Computed properties of AgCoPdSn (Pm)

This crystal was built from AgCuPdSn (Pm; itself made from Ag3Sn by substitution) by replacing Cu by Co.

How was it computed?
We optimised the atoms and lattice with plane-wave PBEsol in VASP, keeping the symmetry. We then ran r2SCAN+rVV10 (VASP) on the result. For comparison we relaxed it with the machine-learned potential PET-OMat-S.

Computing times, on virtual CPUs of a shared Intel Xeon server
Method | k-points | One run
PBEsol (VASP) | 8×9×7 | 3.4 min on 8 CPUs
r2SCAN+rVV10 (VASP) | 8×9×7 | 23 min on 8 CPUs
PET-OMat-S | n/a | under 1 s on 1 CPU
One run is the wall time to compute the 8-atom cell from scratch, at fixed geometry with those k-points, plus any analysis of its bands, orbitals and charges, which differs between methods.

The density of states is a broadened average over interpolated bands, and can be 20% or more from the value at the Fermi level itself. The spins were started parallel, and another order may lie lower.

Where are the atoms?
The crystal is monoclinic (Pm). Its primitive cell in POSCAR format:
AgCoPdSn
1.0
0 -0.039 4.8407
4.508 0 0
0 5.6517 -0.022
Co Pd Ag Sn
2 2 2 2
Direct
0.667 0 0.5102
0.1559 0 0.7325
0.3305 0.5 0.0061
0.8476 0.5 0.7432
0.1626 0 0.2544
0.828 0.5 0.2544
0.6631 0 0.9719
0.3451 0.5 0.5273

What does the calculation predict?
Property | Method and value
Formation energy (eV/atom) | PBEsol gives −0.049, PET-OMat-S gives −0.022
Spin moment per atom (μB) | PBEsol gives 0.32, r2SCAN+rVV10 gives 0.44
Volume per atom (Å³) | PBEsol gives 15.42, PET-OMat-S gives 16.38
Bulk modulus (GPa) | PET-OMat-S gives 106
Density of states at E_F (states/eV per atom) | PBEsol gives 0.89, r2SCAN+rVV10 gives 0.46

It has no band gap in PBEsol, and the states at the Fermi level are mainly Co d.

What is known of its stability?
At 0 K, PET-OMat-S finds a vibration that is very soft or unstable.